Relaxed structures: Zr2W3Ti3Si8

In Zr2W3Ti3Si8, a fraction x of the Zr atoms was replaced by Hf. Every composition used one cell of 16 atoms with 2 of these sites, and the atoms and the lattice relaxed.

Hf2W3Ti3Si8 (Pmm2), unstable to distortion according to a learned potential, relaxed in PBE (VASP):
{"group": "Pmm2", "cell": {"a": 3.131, "b": 8.065, "c": 9.911}, "sites": [["Hf", "1a", 0, 0, 0.4864], ["Hf", "1b", 0, 0.5, 0.4865], ["Si", "2g", 0, 0.2544, 0.814], ["Si", "2g", 0, 0.2568, 0.2973], ["Si", "2h", 0.5, 0.2445, 0.0567], ["Si", "2h", 0.5, 0.2497, 0.5835], ["Ti", "1b", 0, 0.5, 0.9886], ["Ti", "1c", 0.5, 0, 0.2272], ["Ti", "1c", 0.5, 0, 0.754], ["W", "1a", 0, 0, 0.9849], ["W", "1d", 0.5, 0.5, 0.2249], ["W", "1d", 0.5, 0.5, 0.7505]]}
